Monoclinic Al6Te5Se3 from first principles

This crystal was modelled from In3Se4 (R-3m) by replacing In by Al, then replacing 62.5% of the Se by Te in an ordered pattern.

Method
Structure relaxed by rev-vdW-DF2 in the program VASP.

Computing times, on virtual CPUs of a shared Intel Xeon server
Method | k-points | One run
rev-vdW-DF2 (VASP) | 9×6×3 | 2 min on 6 CPUs
r2SCAN+D3(BJ) (VASP) | 9×6×3 | 5.5 min on 2 CPUs
One run is the wall time to compute the 14-atom cell from scratch, at fixed geometry with those k-points, plus any analysis of its bands, orbitals and charges, which differs between methods.

The density of states is a broadened average over interpolated bands, and can be 20% or more from the value at the Fermi level itself.

Structure
The crystal is monoclinic (Pm). Its primitive cell in extended XYZ format, in Å:
14
Lattice="-1.9599 -3.3947 0 -6.0065 3.4678 -0.1196 1.805 -1.0421 -13.1197" pbc="T T T"
Te -4.381 2.53 -8.315
Te -2.23 -0.976 -8.234
Te -4.2 0.162 -4.942
Te -1.637 -1.318 -1.627
Te -3.892 -0.016 -11.583
Se -0.357 0.206 -4.92
Se -3.607 2.083 -1.5
Se 0.105 -0.061 -11.636
Al -4.048 2.337 -13.141
Al -3.777 -0.082 -0.081
Al -0.297 -2.091 -9.734
Al -2.352 1.358 -9.514
Al -6.367 1.413 -4.031
Al -2.233 1.289 -3.476

Properties
Formation energy (eV/atom): rev-vdW-DF2 gives −0.489
Volume per atom (Å³): rev-vdW-DF2 gives 25.55
Density of states within 0.4 eV of E_F (states/eV per atom): rev-vdW-DF2 gives 0.20

It has no band gap in rev-vdW-DF2.

Stability
Its rev-vdW-DF2 energy of mixing from Al3Se4 and Al3Te4 in the R-3m structure is +29 meV/atom.